Relaxed structures: LiCoO2

Superlattices of LiCoO2 and NaCoO2 were built with (0001) interfaces. Each has n planes of Li and then n of Na, and n was varied. Each stands free: its atoms and lattice relaxed, so the two kinds of layer share one in-plane lattice. The two pure crystals are given unstrained, in the same structure.

LiCoO2 (R-3m), relaxed in r2SCAN (our DFT code):
{"group": "R-3m", "cell": {"a": 2.809, "c": 13.945}, "sites": [["Co", "3b", 0, 0, 0.5], ["Li", "3a", 0, 0, 0], ["O", "6c", 0, 0, 0.2396]]}

NaLiCo2O4 (R-3m), 1 + 1 superlattice, relaxed in r2SCAN (our DFT code):
{"group": "R-3m", "cell": {"a": 2.846, "c": 29.445}, "sites": [["Co", "6c", 0, 0, 0.245], ["Li", "3b", 0, 0, 0.5], ["Na", "3a", 0, 0, 0], ["O", "6c", 0, 0, 0.1224], ["O", "6c", 0, 0, 0.3878]]}

NaLiCo2O4 (R-3m), 1 + 1 superlattice, relaxed in PBEsol (our DFT code):
{"group": "R-3m", "cell": {"a": 2.854, "c": 29.181}, "sites": [["Co", "6c", 0, 0, 0.2448], ["Li", "3b", 0, 0, 0.5], ["Na", "3a", 0, 0, 0], ["O", "6c", 0, 0, 0.1222], ["O", "6c", 0, 0, 0.3884]]}

NaLiCo2O4 (R-3m), 1 + 1 superlattice, relaxed in PBEsol+U (VASP):
{"group": "R-3m", "cell": {"a": 2.827, "c": 29.557}, "sites": [["Co", "6c", 0, 0, 0.2448], ["Li", "3b", 0, 0, 0.5], ["Na", "3a", 0, 0, 0], ["O", "6c", 0, 0, 0.1225], ["O", "6c", 0, 0, 0.3881]]}

NaLiCo2O4 (R-3m), 2 + 2 superlattice, relaxed in r2SCAN (our DFT code):
{"group": "R-3m", "cell": {"a": 2.846, "c": 58.887}, "sites": [["Co", "3a", 0, 0, 0], ["Co", "3b", 0, 0, 0.5], ["Co", "6c", 0, 0, 0.255], ["Li", "6c", 0, 0, 0.3725], ["Na", "6c", 0, 0, 0.1225], ["O", "6c", 0, 0, 0.0613], ["O", "6c", 0, 0, 0.1836], ["O", "6c", 0, 0, 0.3163], ["O", "6c", 0, 0, 0.4286]]}

NaLiCo2O4 (R-3m), 2 + 2 superlattice, relaxed in PBEsol (our DFT code):
{"group": "R-3m", "cell": {"a": 2.854, "c": 58.36}, "sites": [["Co", "3a", 0, 0, 0], ["Co", "3b", 0, 0, 0.5], ["Co", "6c", 0, 0, 0.2448], ["Li", "6c", 0, 0, 0.1276], ["Na", "6c", 0, 0, 0.3776], ["O", "6c", 0, 0, 0.0718], ["O", "6c", 0, 0, 0.1835], ["O", "6c", 0, 0, 0.3166], ["O", "6c", 0, 0, 0.4387]]}

NaCoO2 (R-3m), relaxed in r2SCAN (our DFT code):
{"group": "R-3m", "cell": {"a": 2.882, "c": 15.48}, "sites": [["Co", "3b", 0, 0, 0.5], ["Na", "3a", 0, 0, 0], ["O", "6c", 0, 0, 0.2302]]}
